Relaxed structures: In2Te5

One point defect at a time was put into In2Te5: In vacancy; Te vacancy (next to 4 Te). The perfect cell has 35 atoms. Its lattice was held, and the atoms relaxed.

In2Te5 (C2/m), relaxed in r2SCAN+D3(BJ):
{"group": "C2/m", "cell": {"a": 13.639, "b": 4.332, "c": 9.996, "beta": 124.41}, "sites": [["In", "4i", 0.1165, 0.5, 0.3981], ["Te", "2a", 0, 0, 0], ["Te", "4i", 0.0997, 0.5, 0.8949], ["Te", "4i", 0.1791, 0, 0.6173]]}

A neutral In vacancy in In2Te5 (C2/m), 35-atom cell, relaxed in r2SCAN+D3(BJ):
34
Lattice="5.7261 0 -8.1937 -7.9122 0 -8.3211 -6.8192 10.8299 -0.0637" pbc="T T T"
Te -2.2 0 -16.493
Te -4.096 2.135 -15.596
Te -6.81 4.286 -13.406
Te -6.787 8.797 -13.338
In -9.593 8.812 -13.186
In -2.774 2.018 -13.122
In -0.353 4.259 -11.664
In -7.172 6.571 -11.728
Te -3.542 0 -11.361
Te -3.233 4.315 -11.45
Te -3.305 8.658 -11.412
Te 0.72 0 -9.298
Te 0.846 4.329 -9.155
Te -5.973 6.501 -9.219
Te -5.93 2.219 -9.144
Te -7.859 8.771 -8.454
Te -1.04 2.059 -8.39
Te -7.959 4.373 -8.329
Te -1.14 6.457 -8.266
Te -3.04 0 -7.451
Te -3.079 4.324 -7.377
Te -9.898 6.506 -7.44
Te -3.003 8.695 -7.338
Te -5.694 2.033 -5.08
Te -5.717 6.544 -5.148
Te 1.028 0 -5.05
In -1.768 4.338 -4.961
In -8.588 6.492 -5.025
In -1.836 0 -4.948
In -6.146 8.67 -3.304
Te -2.212 2.172 -3.154
In 0.673 2.16 -3.24
Te -2.14 6.515 -3.192
Te -4.837 8.611 -0.886

A neutral In vacancy in In2Te5 (C2/m), 35-atom cell, relaxed in rVV10:
34
Lattice="5.6459 0 -8.1994 -7.9163 0 -8.4072 -6.7811 11.0797 -0.1039" pbc="T T T"
Te -6.813 4.375 -13.558
Te -6.788 9.006 -13.533
In -9.656 9.002 -13.312
In -2.875 2.078 -13.208
In -7.148 6.73 -11.858
In -0.366 4.35 -11.754
Te -3.304 4.414 -11.481
Te -3.575 0 -11.375
Te -3.409 8.863 -11.426
Te 0.796 0 -9.251
Te -5.925 6.641 -9.292
Te -12.67 8.805 -9.285
Te -5.889 2.275 -9.181
Te 0.856 4.439 -9.188
Te -7.861 8.98 -8.568
Te -1.079 2.1 -8.464
Te -7.97 4.495 -8.43
Te -1.189 6.585 -8.326
Te 5.608 0 -8.162
Te -3.116 0 -7.525
Te -9.968 6.686 -7.537
Te -3.187 4.394 -7.433
Te -3.114 8.891 -7.416
Te 3.668 2.189 -7.312
Te -5.678 6.705 -5.254
Te -5.653 2.074 -5.229
Te 1.037 0 -5.088
In -8.604 6.65 -5.082
In -1.895 0 -4.96
In -1.823 4.43 -4.978
In -6.104 8.867 -3.345
In 0.678 2.213 -3.241
Te -2.169 6.666 -3.178
Te -2.274 2.217 -3.123

A neutral Te vacancy (next to 4 Te) in In2Te5 (C2/m), 35-atom cell, spin-polarized, relaxed in r2SCAN+D3(BJ):
{"group": "C2/m", "cell": {"a": 13.639, "b": 21.66, "c": 9.996, "beta": 124.41}, "sites": [["In", "4i", 0.114, 0.5, 0.3924], ["In", "8j", 0.1142, 0.3002, 0.3934], ["In", "8j", 0.1167, 0.0984, 0.3883], ["Te", "4g", 0, 0.2041, 0], ["Te", "4g", 0, 0.401, 0], ["Te", "4i", 0.103, 0.5, 0.8993], ["Te", "4i", 0.1766, 0, 0.6125], ["Te", "8j", 0.0854, 0.0926, 0.9204], ["Te", "8j", 0.1044, 0.3036, 0.896], ["Te", "8j", 0.1727, 0.4004, 0.6117], ["Te", "8j", 0.1747, 0.1979, 0.6076]]}

A neutral Te vacancy (next to 4 Te) in In2Te5 (C2/m), 35-atom cell, spin-polarized, relaxed in rVV10 (doubtful):
{"group": "C2/m", "cell": {"a": 13.564, "b": 22.159, "c": 9.955, "beta": 123.67}, "sites": [["In", "4i", 0.1121, 0.5, 0.395], ["In", "8j", 0.1117, 0.0979, 0.3952], ["In", "8j", 0.1126, 0.2994, 0.3951], ["Te", "4g", 0, 0.1941, 0], ["Te", "4g", 0, 0.3983, 0], ["Te", "4i", 0.1077, 0.5, 0.9013], ["Te", "4i", 0.1798, 0, 0.627], ["Te", "8j", 0.1013, 0.0946, 0.9093], ["Te", "8j", 0.1094, 0.3012, 0.8998], ["Te", "8j", 0.1756, 0.1988, 0.6177], ["Te", "8j", 0.1769, 0.4001, 0.6187]]}
